Crystal record: La2ScRuO6 (P4/mmm)

La2ScRuO6 was modelled from La2ScAlO6 (P4/mmm; itself made from LaAlO3 by substitution) by replacing Al by Ru.

The geometry is from PBEsol (VASP, 520 eV cutoff) under symmetry constraints. Values from the machine-learned potential SevenNet-l3i5 follow a separate relaxation.

Computing times, on virtual CPUs of a shared server
Method | k-points | One run
PBEsol (VASP) | 8×8×4 | 3.1 min on 4 CPUs
SevenNet-l3i5 | n/a | under 1 s on 1 CPU
One run is the wall time to compute the 10-atom cell from scratch, at fixed geometry with those k-points, plus any analysis of its bands, orbitals and charges, which differs between methods.

A machine-learned potential finds that this structure, once disturbed, distorts and gains at least 171 meV per atom. The density of states is a broadened average over interpolated bands, and can be 20% or more from the value at the Fermi level itself. PBEsol often misses the gap of magnetic compounds like this one. The spins were started parallel, and another order may lie lower.

The crystal is tetragonal, P4/mmm (No. 123), with a = 3.967 Å, c = 7.965 Å. Its sites are O 2f (0, 1/2, 0), 2g (0, 0, 0.253), 2e (0, 1/2, 1/2); Ru 1b (0, 0, 1/2); Sc 1a (0, 0, 0); La 2h (1/2, 1/2, 0.253).

Property | PBEsol | SevenNet-l3i5
Formation energy (eV/atom) | −2.786 | n/a
Spin moment per atom (μB) | 0.07 | n/a
Volume per atom (Å³) | 12.53 | 13.11
Density of states at E_F (states/eV per atom) | 0.34 | n/a

It has no band gap in PBEsol, and the states at the Fermi level are mainly Ru d.

At 0 K, SevenNet-l3i5 finds it unstable, with imaginary vibration at the zone centre (down to 106i cm⁻¹).